Relaxed structures: WMoSe2Te2

Biaxial strain was applied to WMoSe2Te2 in the (0001) plane. Positive strain is tensile. The atoms and the rest of the lattice relaxed, so that the only stress is the imposed one.

WMoSe2Te2 (P3m1), relaxed in rVV10:
{"group": "P3m1", "cell": {"a": 3.473, "c": 27.431}, "sites": [["Mo", "1a", 0, 0, 0.3783], ["Mo", "1c", "2/3", "1/3", 0.129], ["Se", "1a", 0, 0, 0.5533], ["Se", "1c", "2/3", "1/3", 0.3181], ["Se", "1c", "2/3", "1/3", 0.4384], ["Se", "1c", "2/3", "1/3", 0.9394], ["Te", "1a", 0, 0, 0.0607], ["Te", "1a", 0, 0, 0.1973], ["Te", "1a", 0, 0, 0.682], ["Te", "1c", "2/3", "1/3", 0.8107], ["W", "1a", 0, 0, 0.8796], ["W", "1c", "2/3", "1/3", 0.6132]]}

WMoSe2Te2 (P3m1), +0.75% biaxial strain in the (0001) plane, relaxed in rVV10 (doubtful):
{"group": "P3m1", "cell": {"a": 3.499, "c": 27.323}, "sites": [["Mo", "1a", 0, 0, 0.3782], ["Mo", "1c", "2/3", "1/3", 0.129], ["Se", "1a", 0, 0, 0.5534], ["Se", "1c", "2/3", "1/3", 0.3181], ["Se", "1c", "2/3", "1/3", 0.4383], ["Se", "1c", "2/3", "1/3", 0.9394], ["Te", "1a", 0, 0, 0.0609], ["Te", "1a", 0, 0, 0.1971], ["Te", "1a", 0, 0, 0.6819], ["Te", "1c", "2/3", "1/3", 0.8108], ["W", "1a", 0, 0, 0.8796], ["W", "1c", "2/3", "1/3", 0.6132]]}

WMoSe2Te2 (P3m1), +0.75% biaxial strain in the (0001) plane, relaxed in r2SCAN+rVV10:
{"group": "P3m1", "cell": {"a": 3.441, "c": 27.268}, "sites": [["Mo", "1a", 0, 0, 0.3782], ["Mo", "1c", "2/3", "1/3", 0.1288], ["Se", "1a", 0, 0, 0.5547], ["Se", "1c", "2/3", "1/3", 0.319], ["Se", "1c", "2/3", "1/3", 0.4374], ["Se", "1c", "2/3", "1/3", 0.9383], ["Te", "1a", 0, 0, 0.0616], ["Te", "1a", 0, 0, 0.196], ["Te", "1a", 0, 0, 0.6813], ["Te", "1c", "2/3", "1/3", 0.8117], ["W", "1a", 0, 0, 0.8794], ["W", "1c", "2/3", "1/3", 0.6135]]}

WMoSe2Te2 (P3m1), +1.5% biaxial strain in the (0001) plane, relaxed in rVV10:
{"group": "P3m1", "cell": {"a": 3.525, "c": 27.217}, "sites": [["Mo", "1a", 0, 0, 0.3782], ["Mo", "1c", "2/3", "1/3", 0.129], ["Se", "1a", 0, 0, 0.5536], ["Se", "1c", "2/3", "1/3", 0.3181], ["Se", "1c", "2/3", "1/3", 0.4382], ["Se", "1c", "2/3", "1/3", 0.9393], ["Te", "1a", 0, 0, 0.061], ["Te", "1a", 0, 0, 0.197], ["Te", "1a", 0, 0, 0.6818], ["Te", "1c", "2/3", "1/3", 0.811], ["W", "1a", 0, 0, 0.8796], ["W", "1c", "2/3", "1/3", 0.6132]]}

WMoSe2Te2 (P3m1), +1.5% biaxial strain in the (0001) plane, relaxed in r2SCAN+rVV10:
{"group": "P3m1", "cell": {"a": 3.467, "c": 27.17}, "sites": [["Mo", "1a", 0, 0, 0.3782], ["Mo", "1c", "2/3", "1/3", 0.1288], ["Se", "1a", 0, 0, 0.5548], ["Se", "1c", "2/3", "1/3", 0.319], ["Se", "1c", "2/3", "1/3", 0.4373], ["Se", "1c", "2/3", "1/3", 0.9382], ["Te", "1a", 0, 0, 0.0617], ["Te", "1a", 0, 0, 0.1959], ["Te", "1a", 0, 0, 0.6812], ["Te", "1c", "2/3", "1/3", 0.8119], ["W", "1a", 0, 0, 0.8795], ["W", "1c", "2/3", "1/3", 0.6135]]}

WMoSe2Te2 (P3m1), +2.25% biaxial strain in the (0001) plane, relaxed in rVV10:
{"group": "P3m1", "cell": {"a": 3.551, "c": 27.109}, "sites": [["Mo", "1a", 0, 0, 0.3782], ["Mo", "1c", "2/3", "1/3", 0.129], ["Se", "1a", 0, 0, 0.5537], ["Se", "1c", "2/3", "1/3", 0.3181], ["Se", "1c", "2/3", "1/3", 0.4382], ["Se", "1c", "2/3", "1/3", 0.9392], ["Te", "1a", 0, 0, 0.0611], ["Te", "1a", 0, 0, 0.1969], ["Te", "1a", 0, 0, 0.6818], ["Te", "1c", "2/3", "1/3", 0.811], ["W", "1a", 0, 0, 0.8796], ["W", "1c", "2/3", "1/3", 0.6132]]}

WMoSe2Te2 (P3m1), +2.25% biaxial strain in the (0001) plane, relaxed in r2SCAN+rVV10:
{"group": "P3m1", "cell": {"a": 3.492, "c": 27.075}, "sites": [["Mo", "1a", 0, 0, 0.3781], ["Mo", "1c", "2/3", "1/3", 0.1288], ["Se", "1a", 0, 0, 0.555], ["Se", "1c", "2/3", "1/3", 0.319], ["Se", "1c", "2/3", "1/3", 0.4372], ["Se", "1c", "2/3", "1/3", 0.9382], ["Te", "1a", 0, 0, 0.0618], ["Te", "1a", 0, 0, 0.1957], ["Te", "1a", 0, 0, 0.6811], ["Te", "1c", "2/3", "1/3", 0.8121], ["W", "1a", 0, 0, 0.8796], ["W", "1c", "2/3", "1/3", 0.6136]]}

WMoSe2Te2 (P3m1), +2.25% biaxial strain in the (0001) plane, other dimensions held, relaxed in rVV10 (doubtful):
{"group": "P3m1", "cell": {"a": 3.551, "c": 27.434}, "sites": [["Mo", "1a", 0, 0, 0.3782], ["Mo", "1c", "2/3", "1/3", 0.129], ["Se", "1a", 0, 0, 0.5543], ["Se", "1c", "2/3", "1/3", 0.3188], ["Se", "1c", "2/3", "1/3", 0.4375], ["Se", "1c", "2/3", "1/3", 0.9386], ["Te", "1a", 0, 0, 0.0617], ["Te", "1a", 0, 0, 0.1962], ["Te", "1a", 0, 0, 0.681], ["Te", "1c", "2/3", "1/3", 0.8118], ["W", "1a", 0, 0, 0.8797], ["W", "1c", "2/3", "1/3", 0.6132]]}

WMoSe2Te2 (P3m1), +2.25% biaxial strain in the (0001) plane, other dimensions held, relaxed in r2SCAN+rVV10:
{"group": "P3m1", "cell": {"a": 3.492, "c": 27.373}, "sites": [["Mo", "1a", 0, 0, 0.3782], ["Mo", "1c", "2/3", "1/3", 0.1288], ["Se", "1a", 0, 0, 0.5556], ["Se", "1c", "2/3", "1/3", 0.3196], ["Se", "1c", "2/3", "1/3", 0.4366], ["Se", "1c", "2/3", "1/3", 0.9375], ["Te", "1a", 0, 0, 0.0625], ["Te", "1a", 0, 0, 0.1951], ["Te", "1a", 0, 0, 0.6804], ["Te", "1c", "2/3", "1/3", 0.8127], ["W", "1a", 0, 0, 0.8795], ["W", "1c", "2/3", "1/3", 0.6136]]}
